Relaxed structures: LaInO3

In LaInO3, one O atom in 24 (4-fold site) was replaced by P, S or Se. All runs used one cell of 40 atoms, in which the atoms and the lattice relaxed.

LaInO3 (Pnma), relaxed in r2SCAN+D3(BJ)-ATM:
{"group": "Pnma", "cell": {"a": 5.938, "b": 8.229, "c": 5.724}, "sites": [["In", "4a", 0, 0, 0], ["La", "4c", 0.0534, 0.75, 0.5154], ["O", "4c", 0.0444, 0.25, 0.8873], ["O", "8d", 0.1982, 0.0595, 0.3042]]}

P substituting for O (4-fold site) in LaInO3 (Pnma), 1 in 24, spin-polarized, relaxed in HSE06:
40
Lattice="-5.8898 0 5.716 5.9935 0 5.8237 0.0519 8.4467 5.7699" pbc="T T T"
O -1.183 0.528 1.749
La 0.261 2.112 2.73
O -0.214 2.112 5.029
In 0.063 0.01 5.768
In 0.063 4.213 5.768
La -2.621 2.112 5.866
La 3.4 2.112 6.271
O 0.325 6.311 6.455
O -4.114 0.405 6.793
O -4.114 3.818 6.793
O 1.814 0.538 6.993
O 1.814 3.685 6.993
O -1.124 0.532 7.453
O -1.124 3.692 7.453
O 4.811 3.695 7.573
O -2.621 6.416 7.92
O 3.321 6.254 7.974
In -2.938 4.443 8.546
La 0.33 2.112 8.62
In 3.004 8.227 8.6
In 3.011 4.228 8.73
In -2.931 8.442 8.676
La -0.235 6.345 8.764
P -2.829 2.112 9.244
O 2.782 2.112 9.311
O 1.252 4.759 9.795
O -4.662 4.855 9.794
O 1.28 7.815 9.848
O -1.625 4.943 10.326
O 4.241 4.698 10.427
O 4.316 7.727 10.38
O -1.701 7.972 10.373
O -0.113 2.112 10.99
La 2.738 6.295 11.441
La -3.204 6.375 11.387
In 0.07 4.275 11.518
In 6.012 8.395 11.572
O 0.377 6.359 12.225
La -0.183 6.325 14.534
O 1.304 7.911 15.565

P substituting for O (4-fold site) in LaInO3 (Pnma), 1 in 24, spin-polarized, relaxed in PBEsol:
40
Lattice="-5.892 0 5.7008 5.9895 0 5.8018 0.0487 8.4124 5.7513" pbc="T T T"
O -1.179 0.536 1.759
La 0.315 2.103 2.693
In -2.983 0.005 2.9
O -0.217 2.103 4.989
In 0.062 0.02 5.747
In 0.062 4.186 5.747
La -2.606 2.103 5.85
La 3.407 2.103 6.229
O 0.329 6.284 6.448
O -4.126 0.429 6.773
O -4.126 3.778 6.773
O 1.814 0.551 6.961
O 1.814 3.655 6.961
O -1.122 0.538 7.439
O -1.122 3.668 7.439
O 4.811 3.67 7.561
O 3.325 6.221 7.931
O -2.616 6.398 7.88
In -2.952 4.429 8.519
La 0.336 2.103 8.604
In 2.989 8.19 8.569
In 3.006 4.202 8.702
La -0.257 6.321 8.738
P -2.76 2.103 9.187
O 2.754 2.103 9.308
O 1.235 4.747 9.753
O -4.674 4.845 9.76
O 1.267 7.774 9.81
O -1.644 4.932 10.303
O 4.223 4.682 10.41
O 4.297 7.686 10.353
O -1.718 7.937 10.36
O -0.12 2.103 10.966
La -3.226 6.351 11.346
La 2.715 6.268 11.397
In 0.054 4.261 11.484
In 5.995 8.357 11.534
O 0.377 6.335 12.2
La -0.208 6.298 14.489
O 1.284 7.871 15.504

P substituting for O (4-fold site) in LaInO3 (Pnma), 1 in 24, spin-polarized, relaxed in r2SCAN:
40
Lattice="-5.9013 0 5.7385 5.9987 0 5.8399 0.0487 8.4469 5.7892" pbc="T T T"
O -1.182 0.517 1.757
La 0.254 2.112 2.756
O -0.213 2.112 5.068
In 0.058 0.01 5.787
In 0.058 4.213 5.787
La -2.641 2.112 5.876
La 3.399 2.112 6.277
O 0.312 6.311 6.464
O -4.118 0.391 6.814
O -4.118 3.832 6.814
O 1.815 0.528 7.007
O 1.815 3.696 7.007
O -1.125 0.511 7.49
O -1.125 3.712 7.49
O 4.816 3.707 7.597
O 3.311 6.25 8.01
O -2.639 6.421 7.959
In -2.948 4.442 8.581
In 3.002 8.228 8.632
La 0.323 2.112 8.656
In -2.937 8.443 8.703
In 3.013 4.227 8.754
La -0.235 6.34 8.783
P -2.835 2.112 9.269
O 2.795 2.112 9.327
O 1.244 4.741 9.821
O -4.68 4.847 9.824
O 1.27 7.823 9.875
O -1.636 4.936 10.365
O 4.314 7.734 10.416
O -1.712 7.988 10.414
O 4.238 4.682 10.465
O -0.1 2.112 11.04
La -3.21 6.376 11.433
La 2.74 6.294 11.483
In 0.064 4.275 11.557
In 6.014 8.395 11.608
O 0.361 6.359 12.253
La -0.186 6.33 14.572
O 1.293 7.93 15.61

P substituting for O (4-fold site) in LaInO3 (Pnma), 1 in 24, spin-polarized, relaxed in r2SCAN+D3(BJ)-ATM:
40
Lattice="-5.8914 0 5.7276 5.9868 0 5.827 0.0477 8.4236 5.7773" pbc="T T T"
O -1.178 0.512 1.757
La 0.262 2.106 2.747
O -0.21 2.106 5.057
In 0.057 0.011 5.774
In 0.057 4.2 5.774
La -2.636 2.106 5.862
La 3.393 2.106 6.262
O 0.307 6.294 6.447
O -4.111 0.391 6.802
O -4.111 3.821 6.802
O 1.814 0.521 6.987
O 1.814 3.691 6.987
O -1.122 0.508 7.478
O -1.122 3.704 7.478
O 4.809 3.7 7.584
O -2.637 6.404 7.944
O 3.302 6.231 7.993
La 0.322 2.106 8.642
In -2.944 4.43 8.564
In 2.995 8.205 8.614
In 3.007 4.215 8.736
In -2.933 8.421 8.686
La -0.237 6.322 8.762
P -2.823 2.106 9.251
O 2.788 2.106 9.306
O 1.237 4.723 9.798
O -4.675 4.831 9.801
O 1.264 7.804 9.851
O -1.638 4.921 10.346
O 4.225 4.666 10.448
O 4.301 7.715 10.396
O -1.714 7.969 10.398
O -0.098 2.106 11.023
La -3.207 6.357 11.411
In 0.06 4.263 11.534
La 2.732 6.278 11.461
In 5.999 8.372 11.584
O 0.355 6.341 12.225
La -0.189 6.313 14.54
O 1.285 7.913 15.575

S substituting for O (4-fold site) in LaInO3 (Pnma), 1 in 24, relaxed in HSE06:
40
Lattice="-5.8908 0 5.7346 5.9449 0 5.7909 0.027 8.4483 5.7628" pbc="T T T"
O -1.19 0.534 1.748
La 0.233 2.112 2.782
In -2.987 0.001 2.911
O -0.28 2.112 5.068
In 0.039 4.229 5.752
La -2.652 2.112 5.876
La 3.332 2.112 6.225
O 0.309 6.336 6.432
O -4.119 0.451 6.849
O -4.119 3.773 6.849
O 1.774 0.529 6.967
O 1.774 3.695 6.967
O -1.138 0.467 7.445
O -1.138 3.758 7.445
O 4.755 3.691 7.539
O 3.272 6.251 7.948
O -2.646 6.422 7.92
In -2.932 4.432 8.545
La 0.216 2.112 8.596
In 2.986 8.24 8.573
In 2.957 4.223 8.702
La -0.259 6.343 8.74
S -2.926 2.112 9.274
O 2.714 2.112 9.295
O -4.668 4.831 9.784
O 1.223 4.773 9.803
O 1.249 7.841 9.812
O -1.667 4.899 10.308
O 4.251 7.774 10.337
O 4.195 4.728 10.38
O -1.723 7.944 10.352
O -0.174 2.112 10.953
La 2.695 6.316 11.406
La -3.223 6.357 11.378
In 0.034 4.256 11.514
In 0.066 8.443 11.515
In 5.952 8.416 11.542
O 0.336 6.337 12.195
La -0.232 6.329 14.503
O 1.25 7.899 15.566

S substituting for O (4-fold site) in LaInO3 (Pnma), 1 in 24, relaxed in PBEsol:
40
Lattice="-5.8885 0 5.7202 5.9435 0 5.7773 0.0275 8.4163 5.7487" pbc="T T T"
O -1.182 0.536 1.761
La 0.277 2.104 2.751
In -2.988 0.007 2.909
O -0.28 2.104 5.03
In 0.041 0.002 5.734
In 0.041 4.206 5.734
La -2.631 2.104 5.865
La 3.344 2.104 6.214
O 0.318 6.31 6.429
O -4.125 0.476 6.834
O -4.125 3.733 6.834
O 1.775 0.539 6.947
O 1.775 3.669 6.947
O -1.137 0.481 7.427
O -1.137 3.727 7.427
O 4.762 3.672 7.538
O 3.283 6.221 7.91
O -2.633 6.404 7.882
In -2.932 4.417 8.517
In 2.984 8.207 8.546
La 0.224 2.104 8.58
In 2.956 4.201 8.686
La -0.271 6.327 8.72
S -2.892 2.104 9.256
O 2.689 2.104 9.295
O -4.67 4.817 9.752
O 1.215 4.77 9.774
O 1.246 7.807 9.781
O -1.672 4.888 10.286
O 4.244 7.736 10.314
O -1.73 7.905 10.341
O 4.186 4.719 10.369
O -0.183 2.104 10.929
La -3.234 6.327 11.343
La 2.682 6.297 11.371
In 0.029 4.242 11.487
In 5.945 8.383 11.516
O 0.345 6.314 12.177
La -0.243 6.298 14.469
O 1.242 7.854 15.523

S substituting for O (4-fold site) in LaInO3 (Pnma), 1 in 24, relaxed in r2SCAN:
40
Lattice="-5.9027 0 5.7559 5.9539 0 5.8094 0.0256 8.448 5.7827" pbc="T T T"
O -1.187 0.521 1.759
La 0.227 2.112 2.806
In -2.991 0.002 2.92
O -0.277 2.112 5.105
In 0.036 4.23 5.772
La -2.668 2.112 5.885
La 3.335 2.112 6.24
O 0.298 6.335 6.44
O -4.124 0.438 6.869
O -4.124 3.786 6.869
O 1.78 0.516 6.982
O 1.78 3.708 6.982
O -1.137 0.447 7.482
O -1.137 3.777 7.482
O 4.767 3.703 7.568
O 3.266 6.246 7.985
O -2.663 6.426 7.958
La 0.214 2.112 8.63
In -2.94 4.432 8.578
In 2.988 8.24 8.605
In 2.963 4.222 8.73
La -0.256 6.339 8.759
S -2.93 2.112 9.304
O 2.731 2.112 9.31
O -4.685 4.822 9.812
O 1.218 4.755 9.83
O 1.243 7.85 9.839
O -1.677 4.889 10.349
O 4.196 4.712 10.422
O 4.251 7.783 10.376
O -1.733 7.96 10.395
O -0.162 2.112 11
La -3.227 6.357 11.424
La 2.702 6.315 11.451
In 0.03 4.255 11.554
In 0.062 8.442 11.555
In 5.959 8.417 11.58
O 0.323 6.337 12.223
La -0.23 6.333 14.542
O 1.244 7.917 15.613

S substituting for O (4-fold site) in LaInO3 (Pnma), 1 in 24, relaxed in r2SCAN+D3(BJ)-ATM:
40
Lattice="-5.8916 0 5.7448 5.9418 0 5.7972 0.0251 8.4246 5.771" pbc="T T T"
O -1.182 0.516 1.759
La 0.233 2.106 2.799
In -2.985 0.003 2.915
O -0.273 2.106 5.096
In 0.036 4.217 5.759
La -2.663 2.106 5.872
La 3.33 2.106 6.226
O 0.294 6.317 6.424
O -4.116 0.437 6.856
O -4.116 3.776 6.856
O 1.777 0.511 6.964
O 1.777 3.701 6.964
O -1.134 0.442 7.47
O -1.134 3.77 7.47
O 4.76 3.696 7.556
O -2.66 6.409 7.943
O 3.257 6.228 7.969
La 0.214 2.106 8.614
In -2.936 4.42 8.562
In 2.981 8.217 8.588
In 2.957 4.21 8.712
La -0.257 6.321 8.739
S -2.918 2.106 9.286
O 2.724 2.106 9.29
O 1.212 4.739 9.808
O -4.679 4.804 9.79
O 1.238 7.833 9.816
O -1.677 4.873 10.331
O 4.184 4.696 10.404
O 4.24 7.764 10.357
O -1.733 7.941 10.378
O -0.159 2.106 10.982
La -3.222 6.338 11.403
La 2.694 6.299 11.429
In 0.028 4.243 11.531
In 0.061 8.42 11.53
In 5.945 8.394 11.557
O 0.319 6.32 12.195
La -0.231 6.316 14.51
O 1.237 7.898 15.579

Se substituting for O (4-fold site) in LaInO3 (Pnma), 1 in 24, relaxed in HSE06:
40
Lattice="-5.8862 0 5.7526 5.9474 0 5.8167 0.0306 8.4991 5.7847" pbc="T T T"
O -1.181 0.535 1.751
La 0.125 2.125 2.873
O -0.307 2.125 5.133
In 0.042 4.275 5.788
La -2.676 2.125 5.91
La 3.338 2.125 6.318
O 0.313 6.375 6.459
O -4.078 0.384 6.819
O -4.078 3.866 6.819
O 1.762 0.551 7.019
O 1.762 3.698 7.019
O -1.13 0.45 7.478
O -1.13 3.8 7.478
O 4.766 3.715 7.568
O -2.638 6.485 7.933
O 3.278 6.264 7.965
La 0.225 2.125 8.611
In -2.939 4.509 8.553
In 2.978 8.239 8.585
In 2.958 4.256 8.739
In -2.959 8.492 8.707
La -0.25 6.377 8.775
Se -2.939 2.125 9.317
O 2.777 2.125 9.312
O 1.231 4.802 9.836
O -4.659 4.887 9.831
O 1.258 7.862 9.863
O -1.653 4.958 10.336
O 4.22 4.755 10.4
O 4.263 7.791 10.368
O -1.697 7.993 10.368
O -0.14 2.125 10.99
La 2.702 6.331 11.44
La -3.215 6.418 11.408
In 0.04 4.282 11.549
In 0.073 8.474 11.573
In 5.956 8.467 11.581
O 0.344 6.374 12.244
La -0.22 6.372 14.56
O 1.261 7.946 15.621

Se substituting for O (4-fold site) in LaInO3 (Pnma), 1 in 24, relaxed in PBEsol:
40
Lattice="-5.8841 0 5.7282 5.9569 0 5.8039 0.0364 8.4601 5.766" pbc="T T T"
O -1.175 0.527 1.774
La 0.248 2.115 2.768
O -0.285 2.115 5.043
In 0.051 4.232 5.751
La -2.632 2.115 5.879
La 3.359 2.115 6.332
O 0.33 6.343 6.45
O -4.117 0.459 6.833
O -4.117 3.771 6.833
O 1.77 0.552 6.997
O 1.77 3.678 6.997
O -1.13 0.482 7.434
O -1.13 3.748 7.434
O 4.782 3.703 7.577
O 3.3 6.233 7.921
O -2.621 6.457 7.883
In -2.932 4.484 8.509
In 2.988 8.206 8.547
La 0.241 2.115 8.6
In 2.967 4.233 8.727
La -0.254 6.36 8.744
In -2.953 8.458 8.689
Se -2.854 2.115 9.316
O 2.73 2.115 9.306
O 1.231 4.799 9.807
O -4.653 4.87 9.783
O 1.267 7.821 9.821
O -1.648 4.944 10.297
O 4.273 7.747 10.334
O 4.209 4.744 10.4
O -1.712 7.946 10.362
O -0.144 2.115 10.978
La 2.699 6.325 11.397
La -3.221 6.365 11.359
In 0.041 4.267 11.515
In 0.088 8.458 11.517
In 5.961 8.423 11.553
O 0.367 6.347 12.216
La -0.218 6.33 14.51
O 1.268 7.891 15.573

Se substituting for O (4-fold site) in LaInO3 (Pnma), 1 in 24, relaxed in r2SCAN:
40
Lattice="-5.8978 0 5.7711 5.9582 0 5.8344 0.0302 8.4972 5.8028" pbc="T T T"
O -1.178 0.519 1.764
La 0.138 2.124 2.879
O -0.298 2.124 5.159
In 0.041 4.269 5.802
La -2.69 2.124 5.914
La 3.346 2.124 6.336
O 0.303 6.373 6.465
O -4.092 0.385 6.848
O -4.092 3.864 6.848
O 1.772 0.536 7.028
O 1.772 3.713 7.028
O -1.128 0.432 7.51
O -1.128 3.817 7.51
O 4.78 3.729 7.598
O 3.274 6.259 7.999
O -2.654 6.487 7.967
La 0.225 2.124 8.646
In -2.946 4.507 8.583
In 2.982 8.239 8.615
In -2.963 8.492 8.734
In 2.965 4.254 8.766
La -0.247 6.372 8.79
Se -2.932 2.124 9.35
O 2.789 2.124 9.325
O 1.226 4.782 9.861
O -4.675 4.879 9.855
O 1.253 7.867 9.887
O 4.218 4.738 10.443
O -1.661 4.949 10.372
O 4.267 7.797 10.404
O -1.71 8.008 10.411
O -0.125 2.124 11.039
La -3.218 6.411 11.45
La 2.71 6.334 11.481
In 0.037 4.281 11.586
In 0.071 8.476 11.605
In 5.965 8.464 11.618
O 0.334 6.373 12.268
La -0.216 6.374 14.593
O 1.256 7.964 15.664

Se substituting for O (4-fold site) in LaInO3 (Pnma), 1 in 24, relaxed in r2SCAN+D3(BJ)-ATM:
40
Lattice="-5.886 0 5.7587 5.9475 0 5.8231 0.0307 8.4716 5.7909" pbc="T T T"
O -1.174 0.513 1.764
La 0.154 2.118 2.862
O -0.292 2.118 5.143
In 0.041 4.253 5.787
La -2.681 2.118 5.898
La 3.342 2.118 6.327
O 0.301 6.354 6.448
O -4.089 0.391 6.839
O -4.089 3.845 6.839
O 1.77 0.529 7.012
O 1.77 3.707 7.012
O -1.125 0.429 7.496
O -1.125 3.807 7.496
O 4.774 3.723 7.587
O 3.267 6.24 7.983
O -2.65 6.468 7.951
La 0.227 2.118 8.631
In -2.94 4.492 8.565
In 2.977 8.215 8.597
In 2.962 4.241 8.75
In -2.955 8.467 8.717
La -0.245 6.352 8.768
Se -2.915 2.118 9.336
O 2.78 2.118 9.304
O 1.222 4.764 9.84
O -4.666 4.861 9.83
O 1.25 7.847 9.862
O 4.206 4.719 10.428
O -1.659 4.931 10.352
O 4.258 7.776 10.384
O -1.71 7.988 10.396
O -0.122 2.118 11.023
La -3.212 6.389 11.427
La 2.705 6.319 11.459
In 0.036 4.269 11.563
In 5.953 8.438 11.595
In 0.072 8.455 11.578
O 0.332 6.354 12.239
La -0.214 6.355 14.559
O 1.253 7.943 15.631
